Relaxed structures: Mg5Zn3Se6Te2

The Mg and Zn atoms of Mg5Zn3Se6Te2 were arranged in different patterns on the sites that they share. All patterns used one cell of 16 atoms with 8 of these sites, and the atoms and the lattice relaxed.

Mg5Zn3Se6Te2 (P1), P1 order with 58% unlike pairs, relaxed in LDA (VASP):
16
Lattice="-4.3152 -2.0795 -6.349 -7.6918 2.0769 -0.0061 3.387 4.1898 -6.3592" pbc="T T T"
Zn -2.062 2.119 -10.665
Mg -6.188 2.144 -10.103
Se -5.926 4.184 -8.598
Te -2.446 2.115 -8.098
Mg -3.971 -0.008 -7.358
Zn -3.818 4.18 -7.386
Zn -7.816 -0.005 -6.825
Mg -0.021 2.111 -6.806
Se -7.66 2.019 -5.461
Se 0.093 4.269 -5.435
Se -4.168 4.263 -4.97
Se -4.149 -0.089 -4.85
Mg -5.374 2.08 -4.347
Mg -1.853 -0.026 -3.71
Se -1.845 2.108 -2.283
Te -5.795 2.037 -1.662

Mg5Zn3Se6Te2 (P1), P1 order with 54% unlike pairs, relaxed in LDA (VASP):
16
Lattice="-4.3177 -2.0996 -6.3547 -7.6834 2.0978 0.0013 3.3938 4.1568 -6.3419" pbc="T T T"
Mg -1.942 1.95 -10.627
Mg -6.137 1.985 -10.023
Se -6.033 4.122 -8.522
Te -2.405 2.038 -7.954
Zn -3.886 4.065 -7.352
Mg -3.895 -0.106 -7.279
Zn -0.104 2.005 -6.764
Mg -7.777 -0.109 -6.744
Se -7.724 2.064 -5.356
Se 0.092 4 -5.372
Se -4.057 4.058 -4.929
Se -4.022 -0.092 -4.76
Mg -5.394 2.004 -4.296
Zn -1.83 -0.102 -3.631
Se -1.733 1.938 -2.266
Te -5.858 1.935 -1.641

Mg5Zn3Se6Te2 (P1), P1 order with 50% unlike pairs, relaxed in LDA (VASP):
16
Lattice="-4.3068 -2.0734 -6.3291 -7.6738 2.0939 0.0005 3.4031 4.201 -6.36" pbc="T T T"
Mg -1.933 2.062 -10.618
Mg -6.079 2.01 -9.97
Se -6.06 4.21 -8.645
Te -2.513 1.954 -7.977
Zn -3.849 -0.128 -7.303
Mg -3.907 4.15 -7.313
Zn -7.762 -0.065 -6.752
Mg -0.087 2.026 -6.743
Se 0.089 4.195 -5.41
Se -7.685 1.955 -5.336
Se -3.988 -0.072 -4.869
Se -4.067 4.086 -4.808
Mg -5.364 1.982 -4.29
Zn -1.841 -0.057 -3.667
Se -1.689 1.924 -2.16
Te -5.743 2.036 -1.609
